Relaxed structures: CaNi2In2

Films of CaNi2In2 were cut with (001), (010) or (110) faces. Each has the bulk's composition, and bare surfaces. Indices refer to the conventional cell of the ordered crystal (C2/m). The in-plane lattice was held at the bulk's, and all atoms relaxed.

The (001) surface of CaNi2In2 (C2/m), 9.7 Å film, relaxed in r2SCAN:
10
Lattice="4.0198 0 0 -2.0099 5.1298 0 0 0 21.9218" pbc="T T F"
In 2.01 1.15 6.511
Ni 0 1.62 7.961
Ca 2.01 3.968 8.563
Ni 2.01 1.057 9.131
In 0 1.884 10.557
In 0 4.758 11.365
Ni 0 0.455 12.791
Ca 2.01 2.674 13.359
Ni 0 5.022 13.96
In 0 0.362 15.411

The (001) surface of CaNi2In2 (C2/m), 9.7 Å film, relaxed in PBEsol:
10
Lattice="3.9756 0 0 -1.9878 5.0948 0 0 0 21.9218" pbc="T T F"
In 1.988 1.121 6.52
Ni 0 1.644 7.977
Ca 1.988 3.945 8.571
Ni 1.988 1.042 9.139
In 0 1.882 10.571
In 0 4.715 11.35
Ni 0 0.459 12.783
Ca 1.988 2.652 13.35
Ni 0 4.953 13.945
In 0 0.38 15.402

The (001) surface of CaNi2In2 (C2/m), 9.7 Å film, relaxed in r2SCAN+rVV10:
10
Lattice="3.9922 0 0 -1.9961 5.109 0 0 0 21.9218" pbc="T T F"
In 1.996 1.135 6.521
Ni 0 1.627 7.972
Ca 1.996 3.953 8.565
Ni 1.996 1.05 9.139
In 0 1.882 10.565
In 0 4.733 11.356
Ni 0 0.456 12.783
Ca 1.996 2.662 13.357
Ni 0 4.988 13.95
In 0 0.371 15.401

The (010) surface of CaNi2In2 (C2/m), 8.0 Å film, relaxed in r2SCAN:
20
Lattice="5.0015 0.0069 0 -2.4457 9.9638 0 0 0 18.9637" pbc="T T F"
In 2.533 1.571 6.392
In 0.023 8.399 6.392
Ni 0.038 2.217 6.605
Ni 2.517 7.753 6.605
Ca -1.223 4.982 6.676
Ca 0 0 8.426
Ni 3.763 2.675 8.478
In 1.269 3.496 8.501
In 1.286 6.475 8.501
Ni -1.208 7.295 8.478
In 2.509 1.493 10.463
Ni 0.015 2.313 10.486
Ca -1.223 4.982 10.537
Ni 2.541 7.657 10.486
In 0.047 8.478 10.463
Ca 0 0 12.288
Ni 3.74 2.772 12.359
Ni -1.184 7.199 12.359
In 1.246 3.418 12.572
In 1.31 6.553 12.572

The (010) surface of CaNi2In2 (C2/m), 8.0 Å film, relaxed in PBEsol:
20
Lattice="4.9819 0.0001 0 -2.4497 9.8909 0 0 0 18.9637" pbc="T T F"
In 2.528 1.544 6.428
In 0.004 8.347 6.428
Ni 0.047 2.187 6.621
Ni 2.485 7.704 6.621
Ca -1.225 4.945 6.706
Ca 0 0 8.443
Ni 3.742 2.667 8.484
In 1.259 3.475 8.514
In 1.273 6.416 8.514
Ni -1.209 7.224 8.484
In 2.498 1.471 10.45
In 0.034 8.42 10.45
Ni 0.015 2.278 10.48
Ca -1.225 4.945 10.521
Ni 2.517 7.613 10.48
Ca 0 0 12.257
Ni 3.71 2.759 12.342
Ni -1.178 7.132 12.342
In 1.229 3.402 12.535
In 1.303 6.489 12.535

The (010) surface of CaNi2In2 (C2/m), 8.0 Å film, relaxed in r2SCAN+rVV10:
20
Lattice="4.9825 0.0036 0 -2.443 9.9217 0 0 0 18.9637" pbc="T T F"
In 2.526 1.553 6.409
In 0.013 8.373 6.409
Ni 0.043 2.206 6.611
Ni 2.497 7.719 6.611
Ca -1.222 4.961 6.668
Ca 0 0 8.438
Ni 3.747 2.662 8.481
In 1.263 3.484 8.506
In 1.276 6.442 8.506
Ni -1.207 7.263 8.481
In 2.498 1.481 10.458
Ni 0.014 2.302 10.483
Ca -1.222 4.961 10.525
Ni 2.525 7.623 10.483
In 0.042 8.444 10.458
Ca 0 0 12.296
Ni 3.718 2.759 12.352
Ni -1.179 7.167 12.352
In 1.235 3.412 12.555
In 1.305 6.514 12.555

The (110) surface of CaNi2In2 (C2/m), 11.1 Å film, relaxed in r2SCAN:
15
Lattice="5.0015 0.0064 0 -1.2229 5.3721 0 0 0 22.9594" pbc="T T F"
In 1.234 4.826 6.469
Ni 3.717 4.36 6.854
Ca -0.058 1.625 7.773
Ni 0.009 4.455 8.755
In 2.507 3.659 9.057
In 2.498 0.884 10.18
Ni -0.006 0.125 10.493
Ca 0.004 2.99 11.48
Ni 1.237 0.483 12.466
In 2.511 5.102 12.78
In 2.502 2.327 13.902
Ni -0.002 1.525 14.204
Ca 0.066 4.355 15.187
Ni 1.292 1.627 16.105
In 3.775 1.161 16.491

The (110) surface of CaNi2In2 (C2/m), 11.1 Å film, relaxed in PBEsol:
15
Lattice="4.9819 0.0001 0 -1.2248 5.33 0 0 0 22.9594" pbc="T T F"
In 1.214 4.806 6.516
Ni 3.684 4.321 6.89
Ca -0.062 1.61 7.82
Ni 0.006 4.406 8.788
In 2.49 3.625 9.089
In 2.485 0.889 10.194
Ni -0.013 0.143 10.496
Ca 0 2.966 11.48
Ni 1.238 0.459 12.463
In 2.497 5.043 12.766
In 2.492 2.306 13.87
Ni -0.006 1.525 14.171
Ca 0.062 4.321 15.14
Ni 1.298 1.611 16.07
In 3.768 1.125 16.444

The (110) surface of CaNi2In2 (C2/m), 11.1 Å film, relaxed in r2SCAN+rVV10:
15
Lattice="4.9825 0.0033 0 -1.2215 5.3474 0 0 0 22.9594" pbc="T T F"
In 1.225 4.807 6.491
Ni 3.698 4.327 6.874
Ca -0.059 1.619 7.783
Ni 0.007 4.434 8.771
In 2.493 3.638 9.075
In 2.49 0.886 10.187
Ni -0.008 0.129 10.497
Ca 0.002 2.976 11.48
Ni 1.233 0.475 12.463
In 2.496 5.069 12.773
In 2.494 2.317 13.884
Ni -0.003 1.518 14.188
Ca 0.063 4.333 15.177
Ni 1.289 1.628 16.086
In 3.762 1.148 16.468
